MgZn3Se3Te (R3m)

The starting structure is that of ZnSe (F-43m), with 1/4 of the Se replaced by Te and 1/4 of the Zn replaced by Mg in one ordered arrangement.

How was it computed?
The geometry is from r2SCAN (VASP, 450 eV cutoff) under symmetry constraints. Single-point runs followed with the hybrid HSE06 (VASP). Values from PBEsol (VASP) and the machine-learned potential MACE-MPA-0 follow a separate relaxation.

Computing times, on virtual CPUs of a shared Intel Xeon server
Method | k-points | One run
r2SCAN (VASP) | 10×10×10 | 3 min on 12 CPUs
PBEsol (VASP) | 10×10×10 | 3.4 min on 2 CPUs
HSE06 (VASP) | 6×6×6 | 49 min on 16 CPUs
MACE-MPA-0 | n/a | under 1 s on 1 CPU
One run is the wall time to compute the 8-atom cell from scratch, at fixed geometry with those k-points, plus any analysis of its bands, orbitals and charges, which differs between methods.

Spin-orbit coupling is left out of the properties listed below, though the crystal holds Te.

What does the calculation predict?
Property | r2SCAN | HSE06 | PBEsol | MACE-MPA-0
Band gap (eV) | 1.23 | 1.67 | 0.68 | n/a
Formation energy (eV/atom) | −0.901 | n/a | −0.706 | −0.776
Volume per atom (Å³) | 25.08 | n/a | 24.76 | 26.12
Bulk modulus (GPa) | n/a | n/a | n/a | 50
Harmonic-mean electron mass (m_e) | 0.147 | n/a | 0.107 | n/a
Harmonic-mean hole mass (m_e) | 0.31 | n/a | 0.26 | n/a

In r2SCAN the gap is direct; the valence edge is mainly Te p; the conduction edge is mainly Zn s and Se s.

What is known of its stability?
At 0 K, MACE-MPA-0 finds no imaginary vibration in a supercell of 32 atoms.

Where are the atoms?
The crystal is trigonal (R3m). Its primitive cell in extended XYZ format, in Å:
8
Lattice="2.0679 3.5818 0 -2.0679 3.5818 0 0 -2.3879 13.5438" pbc="T T T"
Mg 0 4.776 3.211
Zn 0 4.776 13.421
Zn 0 0 10.206
Zn 0 2.388 7.017
Se 0 0 12.668
Se 0 2.388 9.462
Se 0 0 2.339
Te 0 4.776 6.009

Mg has 3 Se at 2.54 and 1 Te at 2.80 Å.